Relaxed structures: RhCo2Ni3Al6

One point defect at a time was put into RhCo2Ni3Al6: Co-on-Al antisite (next to 6 Al, 4 Co, 2 Ni and 2 Rh); Rh-on-Co antisite (site 1 of 2); Al-on-Ni antisite (site 2 of 3). The perfect cell has 24 atoms. Its lattice was held, and the atoms relaxed.

RhCo2Ni3Al6 (Amm2), relaxed in r2SCAN:
{"group": "Amm2", "cell": {"a": 2.86, "b": 5.681, "c": 17.523}, "sites": [["Al", "4e", 0.5, 0.2416, 0.5803], ["Al", "4e", 0.5, 0.2446, 0.7542], ["Al", "4e", 0.5, 0.2497, 0.4156], ["Co", "2a", 0, 0, 0.3337], ["Co", "2a", 0, 0, 0.836], ["Ni", "2a", 0, 0, 0.4959], ["Ni", "2a", 0, 0, 0.6685], ["Ni", "2a", 0, 0, 0.9995], ["Rh", "2a", 0, 0, 0.1663]]}

RhCo2Ni3Al6 (Amm2), relaxed in PBEsol:
{"group": "Amm2", "cell": {"a": 2.858, "b": 5.67, "c": 17.538}, "sites": [["Al", "4e", 0.5, 0.2421, 0.5803], ["Al", "4e", 0.5, 0.2447, 0.7543], ["Al", "4e", 0.5, 0.2499, 0.4154], ["Co", "2a", 0, 0, 0.3338], ["Co", "2a", 0, 0, 0.8358], ["Ni", "2a", 0, 0, 0.4961], ["Ni", "2a", 0, 0, 0.6683], ["Ni", "2a", 0, 0, 0.9995], ["Rh", "2a", 0, 0, 0.1665]]}

RhCo2Ni3Al6 (Amm2), relaxed in r2SCAN+rVV10:
{"group": "Amm2", "cell": {"a": 2.854, "b": 5.67, "c": 17.483}, "sites": [["Al", "4e", 0.5, 0.2415, 0.5802], ["Al", "4e", 0.5, 0.2445, 0.7542], ["Al", "4e", 0.5, 0.2497, 0.4156], ["Co", "2a", 0, 0, 0.3337], ["Co", "2a", 0, 0, 0.836], ["Ni", "2a", 0, 0, 0.4959], ["Ni", "2a", 0, 0, 0.6685], ["Ni", "2a", 0, 0, 0.9995], ["Rh", "2a", 0, 0, 0.1663]]}

A neutral Co-on-Al antisite (next to 6 Al, 4 Co, 2 Ni and 2 Rh) in RhCo2Ni3Al6 (Amm2), 24-atom cell, spin-polarized, relaxed in r2SCAN:
24
Lattice="0 5.6807 0 5.719 0 0 -2.8595 2.8404 -8.7614" pbc="T T T"
Al -1.43 7.068 -7.35
Al -1.43 4.295 -7.33
Al 1.43 4.291 -7.348
Al 1.43 7.068 -7.336
Rh -0.005 2.84 -5.856
Rh 2.864 2.84 -5.856
Ni -0.006 5.672 -5.845
Ni 2.865 5.672 -5.845
Al 1.43 1.398 -4.31
Al 1.43 4.283 -4.329
Al 4.289 7.07 -4.328
Co 4.289 4.316 -4.189
Co -0.013 2.85 -2.923
Co 2.872 2.85 -2.923
Co -0.008 5.669 -2.902
Co 2.867 5.669 -2.902
Al 1.43 1.426 -1.499
Al 4.289 1.424 -1.487
Al 1.43 4.255 -1.485
Al 4.289 4.257 -1.484
Ni 0.002 2.837 -0.028
Ni 2.858 2.837 -0.028
Ni 0.004 5.684 -0.014
Ni 2.856 5.684 -0.014

A neutral Co-on-Al antisite (next to 6 Al, 4 Co, 2 Ni and 2 Rh) in RhCo2Ni3Al6 (Amm2), 24-atom cell, spin-polarized, relaxed in PBEsol:
24
Lattice="0 5.6696 0 5.7152 0 0 -2.8576 2.8348 -8.7688" pbc="T T T"
Al 1.429 4.288 -7.352
Al -1.429 7.049 -7.354
Al -1.429 4.293 -7.338
Al 1.429 7.048 -7.339
Rh -0.008 2.837 -5.844
Rh 2.866 2.837 -5.844
Ni -0.008 5.658 -5.828
Ni 2.866 5.658 -5.828
Al 1.429 4.279 -4.319
Co 4.286 4.328 -4.251
Al 4.286 7.029 -4.32
Al 1.429 7.061 -4.312
Co -0.018 2.841 -2.932
Co 2.876 2.841 -2.932
Co 0.005 5.662 -2.881
Co 2.853 5.662 -2.881
Al 1.429 1.429 -1.494
Al 4.286 1.421 -1.493
Al 1.429 4.241 -1.493
Al 4.286 4.248 -1.508
Ni -0.004 2.836 -0.057
Ni 2.862 2.836 -0.057
Ni 0 5.669 -0.016
Ni 2.857 5.669 -0.016

A neutral Rh-on-Co antisite (site 1 of 2) in RhCo2Ni3Al6 (Amm2), 24-atom cell, relaxed in r2SCAN:
24
Lattice="0 5.6807 0 5.719 0 0 -2.8595 2.8404 -8.7614" pbc="T T T"
Ni 2.86 2.84 -8.739
Al -1.431 4.307 -7.355
Al 1.431 4.307 -7.355
Al -1.431 7.055 -7.355
Al 1.431 7.055 -7.355
Rh 0 2.84 -5.855
Rh 2.86 2.84 -5.854
Ni 0 5.681 -5.853
Ni 2.86 5.681 -5.82
Al -1.406 4.316 -4.337
Al 1.406 4.316 -4.337
Al -1.406 7.046 -4.337
Al 1.406 7.046 -4.337
Co 0 2.84 -2.912
Rh 2.86 2.84 -2.908
Co 0 5.681 -2.876
Co 2.86 5.681 -2.873
Al 1.404 1.396 -1.449
Al 4.315 1.396 -1.449
Al 1.404 4.285 -1.449
Al 4.315 4.285 -1.449
Ni 0 2.84 -0.06
Ni 2.86 2.84 -0.059
Ni 2.86 0 -0.001

A neutral Rh-on-Co antisite (site 1 of 2) in RhCo2Ni3Al6 (Amm2), 24-atom cell, relaxed in PBEsol:
24
Lattice="0 5.6696 0 5.7152 0 0 -2.8576 2.8348 -8.7688" pbc="T T T"
Ni 2.858 2.835 -8.741
Al -1.43 4.296 -7.361
Al 1.43 4.296 -7.361
Al -1.43 7.043 -7.361
Al 1.43 7.043 -7.361
Rh 0 2.835 -5.859
Rh 2.858 2.835 -5.851
Ni 0 5.67 -5.864
Ni 2.858 5.67 -5.828
Al -1.404 4.307 -4.339
Al 1.404 4.307 -4.339
Al -1.404 7.032 -4.339
Al 1.404 7.032 -4.339
Co 0 2.835 -2.913
Rh 2.858 2.835 -2.909
Co 0 5.67 -2.881
Co 2.858 5.67 -2.879
Al 1.402 1.391 -1.453
Al 4.313 1.391 -1.453
Al 1.402 4.279 -1.453
Al 4.313 4.279 -1.453
Ni 0 2.835 -0.056
Ni 2.858 2.835 -0.065
Ni 2.858 0 0

A neutral Al-on-Ni antisite (site 2 of 3) in RhCo2Ni3Al6 (Amm2), 24-atom cell, spin-polarized, relaxed in r2SCAN:
24
Lattice="0 5.6807 0 5.719 0 0 -2.8595 2.8404 -8.7614" pbc="T T T"
Ni -2.86 2.84 -8.76
Al -1.472 4.271 -7.299
Al 1.472 4.271 -7.299
Al -1.472 7.09 -7.299
Al 1.472 7.09 -7.299
Rh 0 2.84 -5.835
Rh 2.86 2.84 -5.786
Ni 0 5.681 -5.835
Ni 2.859 5.681 -5.782
Al 1.434 1.398 -4.294
Al 4.286 1.398 -4.294
Al 1.434 4.283 -4.294
Al 4.286 4.283 -4.294
Co 0 5.681 -2.966
Co 0 2.84 -2.926
Co 2.86 5.681 -2.898
Co 2.86 2.84 -2.819
Al 1.367 1.362 -1.551
Al 4.352 1.362 -1.551
Al 1.367 4.319 -1.551
Al 4.352 4.319 -1.551
Ni 0 2.84 -0.066
Al 2.86 2.84 -0.114
Ni 2.859 5.681 -0.009

A neutral Al-on-Ni antisite (site 2 of 3) in RhCo2Ni3Al6 (Amm2), 24-atom cell, spin-polarized, relaxed in PBEsol:
24
Lattice="0 5.6696 0 5.7152 0 0 -2.8576 2.8348 -8.7688" pbc="T T T"
Al -1.475 4.257 -7.305
Al 1.475 4.257 -7.305
Al -1.475 7.082 -7.305
Al 1.475 7.082 -7.305
Ni 0 5.67 -5.857
Rh 0 2.835 -5.824
Rh 2.858 2.835 -5.773
Ni 2.858 5.67 -5.788
Al 1.433 1.393 -4.306
Al 4.282 1.393 -4.306
Al 1.433 4.277 -4.306
Al 4.282 4.277 -4.306
Co 0 5.67 -2.982
Co 0 2.835 -2.927
Co 2.858 5.67 -2.909
Co 2.858 2.835 -2.809
Al 1.365 1.353 -1.544
Al 4.35 1.353 -1.544
Al 1.365 4.316 -1.544
Al 4.35 4.316 -1.544
Ni 0 2.835 -0.081
Al 2.858 2.835 -0.105
Ni 0 0 0
Ni 2.858 5.67 -0.01

A neutral Al-on-Ni antisite (site 2 of 3) in RhCo2Ni3Al6 (Amm2), 24-atom cell, spin-polarized, relaxed in r2SCAN+rVV10:
24
Lattice="0 5.6696 0 5.7071 0 0 -2.8535 2.8348 -8.7416" pbc="T T T"
Ni -2.854 2.835 -8.74
Al -1.468 4.263 -7.284
Al 1.468 4.263 -7.284
Al -1.468 7.076 -7.284
Al 1.468 7.076 -7.284
Rh 0 2.835 -5.821
Rh 2.854 2.835 -5.773
Ni 0 5.67 -5.821
Ni 2.854 5.67 -5.769
Al 1.431 1.395 -4.284
Al 4.277 1.395 -4.284
Al 1.431 4.275 -4.284
Al 4.277 4.275 -4.284
Co 0 5.67 -2.959
Co 0 2.835 -2.92
Co 2.854 5.67 -2.892
Co 2.854 2.835 -2.815
Al 1.365 1.36 -1.547
Al 4.342 1.36 -1.547
Al 1.365 4.31 -1.547
Al 4.342 4.31 -1.547
Ni 0 2.835 -0.067
Al 2.854 2.835 -0.113
Ni 2.854 5.67 -0.009
